Relaxed structures: SiO2

In SiO2, one Si atom in 12 (site 2 of 2) was replaced by Al or Sb. All runs used one cell of 36 atoms, in which the atoms and the lattice relaxed.

SiO2 (P21), relaxed in PBEsol (VASP):
{"group": "P2_1", "cell": {"a": 5.007, "b": 8.337, "c": 5.087, "beta": 119.41}, "sites": [["O", "2a", 0.1034, 0.0413, 0.5631], ["O", "2a", 0.3275, 0.4998, 0.0019], ["O", "2a", 0.3443, 0.7491, 0.6881], ["O", "2a", 0.4614, 0.4564, 0.5667], ["Si", "2a", 0.259, 0.5619, 0.6727], ["Si", "2a", 0.4124, 0.9364, 0.67]]}

Al substituting for Si (site 2 of 2) in SiO2 (P21), 1 in 12, spin-polarized, relaxed in PBEsol (VASP):
36
Lattice="-0.0056 8.492 -0.0148 -7.674 0.013 -4.3839 -7.5849 -0.0033 4.5361" pbc="T T T"
Si -5.386 8.068 -2.95
Si -9.916 4.793 -2.907
O -6.303 4.007 -2.498
O -9.178 0.272 -2.41
O -11.723 8.205 -1.858
O -6.606 8.331 -1.913
O -3.592 4.421 -1.791
O -8.799 4.512 -1.766
Si -7.959 0.551 -1.383
Si -2.828 0.551 -1.413
Si -12.42 3.727 -1.43
Si -7.425 3.728 -1.387
O -7.728 2.141 -1.286
O -2.43 2.106 -1.281
O -11.912 4.204 0.011
O -1.681 4.266 0.045
O -3.277 8.467 0.019
O -13.407 0.134 0.141
O -6.926 4.25 0.064
O -8.356 8.457 0.061
O -2.517 6.367 1.426
Si -7.332 4.772 1.539
O -7.641 6.354 1.492
O -12.65 6.499 1.529
Si -7.927 7.935 1.534
Si -2.833 7.944 1.486
Al -12.403 4.783 1.572
O -3.608 3.985 1.822
O -6.595 0.235 2.029
O -8.642 3.965 2.041
O -11.656 0.408 2.092
O -6.097 4.519 2.549
O -9.144 8.199 2.57
O -5.047 2.122 2.943
Si -5.346 0.543 3.01
Si -9.8 3.705 3.147

Sb substituting for Si (site 2 of 2) in SiO2 (P21), 1 in 12, spin-polarized, relaxed in PBEsol (VASP):
36
Lattice="0.1643 8.4988 -0.0861 -7.5486 -0.1038 -4.2968 -7.5267 -0.1923 4.5607" pbc="T T T"
O -9.649 6.277 -2.866
Si -9.575 4.669 -2.753
O -9.158 0.291 -2.365
O -6.012 3.268 -2.207
O -6.429 8.154 -2.171
O -3.433 4.631 -1.679
O -8.473 4.263 -1.637
Si -7.892 0.302 -1.352
Si -2.858 0.62 -1.438
Si -12.127 3.451 -1.351
O -2.48 2.161 -1.166
Si -7.227 3.359 -1.119
O -7.667 1.825 -0.851
O -8.078 7.902 -0.138
O -3.065 8.345 -0.143
O -13.291 0.139 0.072
O -1.53 4.218 0.107
O -11.611 3.658 0.189
O -6.689 4.051 0.252
O -12.014 6.521 1.157
Si -7.728 7.729 1.435
Si -2.636 7.901 1.358
Si -12.664 8.001 1.406
Sb -12.442 4.62 1.658
Si -7.177 4.581 1.709
O -7.459 6.164 1.707
O -6.596 0.142 1.878
O -3.47 4.14 1.922
O -11.674 0.431 2.146
O -8.497 3.736 2.122
O -3.926 7.988 2.336
O -8.975 8.171 2.349
O -4.832 1.997 2.588
Si -5.319 0.471 2.821
O -5.982 4.359 2.792
Si -9.657 3.533 3.242
